Relaxed structures: MgNi2Al

In MgNi2Al, a fraction x of the Ni atoms was replaced by Pd. Every composition used one cell of 8 atoms with 4 of these sites, and the atoms and the lattice relaxed.

MgNi2Al (P4/mmm), relaxed in TM (VASP):
{"group": "P4/mmm", "cell": {"a": 2.869, "c": 6.12}, "sites": [["Al", "1b", 0, 0, 0.5], ["Mg", "1a", 0, 0, 0], ["Ni", "2h", 0.5, 0.5, 0.2759]]}

MgNi2Al (P4/mmm), relaxed in HSE06 (our DFT code):
{"group": "P4/mmm", "cell": {"a": 2.842, "c": 6.327}, "sites": [["Al", "1b", 0, 0, 0.5], ["Mg", "1a", 0, 0, 0], ["Ni", "2h", 0.5, 0.5, 0.2786]]}

Mg2Ni3PdAl2 (I4mm), relaxed in PBEsol (our DFT code):
{"group": "I4mm", "cell": {"a": 4.105, "c": 12.614}, "sites": [["Al", "4b", 0, 0.5, 0.2551], ["Mg", "4b", 0, 0.5, 0.4958], ["Ni", "2a", 0, 0, 0.3615], ["Ni", "2a", 0, 0, 0.6425], ["Ni", "2a", 0, 0, 0.8603], ["Pd", "2a", 0, 0, 0.134]]}

Mg2Ni3PdAl2 (I4mm), relaxed in HSE06 (our DFT code):
{"group": "I4mm", "cell": {"a": 4.079, "c": 12.884}, "sites": [["Al", "4b", 0, 0.5, 0.2554], ["Mg", "4b", 0, 0.5, 0.4955], ["Ni", "2a", 0, 0, 0.3606], ["Ni", "2a", 0, 0, 0.643], ["Ni", "2a", 0, 0, 0.8601], ["Pd", "2a", 0, 0, 0.1344]]}

MgNiPdAl (I4/mmm), relaxed in PBEsol (our DFT code):
{"group": "I4/mmm", "cell": {"a": 4.165, "c": 12.791}, "sites": [["Al", "4d", 0, 0.5, 0.25], ["Mg", "4c", 0, 0.5, 0], ["Ni", "4e", 0, 0, 0.3582], ["Pd", "4e", 0, 0, 0.1345]]}

MgNiPdAl (I4/mmm), relaxed in TM (VASP):
{"group": "I4/mmm", "cell": {"a": 4.155, "c": 12.807}, "sites": [["Al", "4d", 0, 0.5, 0.25], ["Mg", "4c", 0, 0.5, 0], ["Ni", "4e", 0, 0, 0.3586], ["Pd", "4e", 0, 0, 0.1341]]}

MgNiPdAl (I4/mmm), relaxed in HSE06 (our DFT code):
{"group": "I4/mmm", "cell": {"a": 4.141, "c": 13.079}, "sites": [["Al", "4d", 0, 0.5, 0.25], ["Mg", "4c", 0, 0.5, 0], ["Ni", "4e", 0, 0, 0.3567], ["Pd", "4e", 0, 0, 0.1345]]}

Mg2NiPd3Al2 (I4mm), relaxed in PBEsol (our DFT code):
{"group": "I4mm", "cell": {"a": 4.219, "c": 12.914}, "sites": [["Al", "4b", 0, 0.5, 0.2543], ["Mg", "4b", 0, 0.5, 0.4971], ["Ni", "2a", 0, 0, 0.8577], ["Pd", "2a", 0, 0, 0.1361], ["Pd", "2a", 0, 0, 0.3662], ["Pd", "2a", 0, 0, 0.6372]]}

Mg2NiPd3Al2 (I4mm), relaxed in HSE06 (our DFT code):
{"group": "I4mm", "cell": {"a": 4.207, "c": 13.168}, "sites": [["Al", "4b", 0, 0.5, 0.2547], ["Mg", "4b", 0, 0.5, 0.4971], ["Ni", "2a", 0, 0, 0.8561], ["Pd", "2a", 0, 0, 0.137], ["Pd", "2a", 0, 0, 0.3661], ["Pd", "2a", 0, 0, 0.6373]]}

MgPd2Al (P4/mmm), relaxed in r2SCAN (our DFT code):
{"group": "P4/mmm", "cell": {"a": 3.044, "c": 6.478}, "sites": [["Al", "1b", 0, 0, 0.5], ["Mg", "1a", 0, 0, 0], ["Pd", "2h", 0.5, 0.5, 0.2718]]}

MgPd2Al (P4/mmm), relaxed in PBEsol (our DFT code):
{"group": "P4/mmm", "cell": {"a": 3.023, "c": 6.508}, "sites": [["Al", "1b", 0, 0, 0.5], ["Mg", "1a", 0, 0, 0], ["Pd", "2h", 0.5, 0.5, 0.2727]]}

MgPd2Al (P4/mmm), relaxed in TM (VASP):
{"group": "P4/mmm", "cell": {"a": 3.025, "c": 6.494}, "sites": [["Al", "1b", 0, 0, 0.5], ["Mg", "1a", 0, 0, 0], ["Pd", "2h", 0.5, 0.5, 0.2716]]}

MgPd2Al (P4/mmm), relaxed in HSE06 (our DFT code):
{"group": "P4/mmm", "cell": {"a": 3.045, "c": 6.507}, "sites": [["Al", "1b", 0, 0, 0.5], ["Mg", "1a", 0, 0, 0], ["Pd", "2h", 0.5, 0.5, 0.2728]]}
